Computed properties of SrZnSb (C2/m)

SrZnSb was derived from CaZnP (C2/m) by replacing Ca by Sr, then replacing P by Sb.

Our DFT code relaxed the cell in HSE06, with our DFT code's soft PAW datasets, plane waves to 420 eV, Gaussian smearing of 0.02 eV. That geometry also served for the hybrid DD-PBE0 (our DFT code). A copy was also relaxed with r2SCAN (our DFT code) and r2SCAN+SOC (our DFT code).

Computing times, on virtual CPUs of a shared AMD EPYC server
Method | k-points | One run
HSE06 (our DFT code) | 7×7×4 | 61 s on 4 CPUs
r2SCAN (our DFT code) | 7×7×4 | 70 s on 1 CPU
r2SCAN+SOC (our DFT code) | 7×7×4 | 85 s on 4 CPUs
DD-PBE0 (our DFT code) | 4×4×3 | 58 s on 1 CPU
One run is the wall time to compute the 6-atom cell from scratch, at fixed geometry with those k-points, plus any analysis of its bands, orbitals and charges, which differs between methods. One run of DD-PBE0 (our DFT code) leaves out the run for its permittivity.

DD-PBE0 is a dielectric-dependent global hybrid on PBE, whose share of exact exchange is 1/ε∞. By the cell's electronic permittivity in r2SCAN, 1/ε∞ is 7.8%.

Property | HSE06 | r2SCAN | r2SCAN+SOC | DD-PBE0
Band gap (eV) | 0.72 | 0.57 | 0.56 | 0.61
Formation energy (eV/atom) | −0.747 | −0.779 | −0.779 | n/a
Volume per atom (Å³) | 29.87 | 29.61 | 29.60 | n/a
Harmonic-mean electron mass (m_e) | n/a | 0.363 | 0.365 | n/a
Harmonic-mean hole mass (m_e) | n/a | 0.38 | 0.42 | n/a
Highest TO phonon at Γ (cm⁻¹) | 180 | 183 | n/a | n/a

In HSE06 the gap is indirect. Local-orbital LDA in the program SIESTA disagrees on the volume per atom, giving 27.19 Å³. All-electron LDA in the program FLEUR disagrees on the band gap, giving 0.30 eV. mBEEF in the program VASP has no result, as its relaxation didn't settle in 14 steps. The machine-learned potential SevenNet-0 has no result, as it relaxes the parent to another structure.

At 0 K, HSE06 finds no imaginary vibration at the zone centre.

data_SrZnSb
_symmetry_space_group_name_H-M 'C2/m'
_symmetry_Int_Tables_number 12
_cell_length_a 11.101
_cell_length_b 4.695
_cell_length_c 6.968
_cell_angle_alpha 90
_cell_angle_beta 99.19
_cell_angle_gamma 90
loop_
_atom_site_label
_atom_site_fract_x
_atom_site_fract_y
_atom_site_fract_z
Sb1 0.1733 0 0.7625
Sr1 0.1222 0 0.2701
Zn1 0.396 0 0.0652